VMo2CrN4 (P-6m2)

This crystal was derived from TaMo2CrN4 (P-6m2; itself made from MoN by substitution) by replacing Ta by V.

Method
The geometry is from PBEsol (VASP, 520 eV cutoff) under symmetry constraints. Values from the machine-learned potential MACE-MPA-0 follow a separate relaxation.

Computing times, on virtual CPUs of a shared server
Method | k-points | One run
PBEsol (VASP) | 14×14×3 | 1.7 min on 1 CPU
r2SCAN (VASP) | 14×14×3 | 5.2 min on 1 CPU
MACE-MPA-0 | n/a | under 1 s on 1 CPU
One run is the wall time to compute the 8-atom cell from scratch, at fixed geometry with those k-points, plus any analysis of its bands, orbitals and charges, which differs between methods.

The density of states is a broadened average over interpolated bands, and can be 20% or more from the value at the Fermi level itself. The properties listed below are for a state with no moment on Cr.

Structure
The crystal is hexagonal, P-6m2 (No. 187), with a = 2.753 Å, c = 10.899 Å. Its sites are N 2h (1/3, 2/3, 0.1137), 2i (2/3, 1/3, 0.3826); Cr 1a (0, 0, 0); Mo 2g (0, 0, 0.2488); V 1b (0, 0, 1/2).

Properties
Formation energy (eV/atom): PBEsol gives −0.838, MACE-MPA-0 gives −0.564
Volume per atom (Å³): PBEsol gives 8.94, MACE-MPA-0 gives 9.30
Bulk modulus (GPa): MACE-MPA-0 gives 381
Density of states at E_F (states/eV per atom): PBEsol gives 0.46

It has no band gap in PBEsol, and the states at the Fermi level are mainly Mo d and Cr d.

Stability
At 0 K, MACE-MPA-0 finds no imaginary vibration in a supercell of 32 atoms.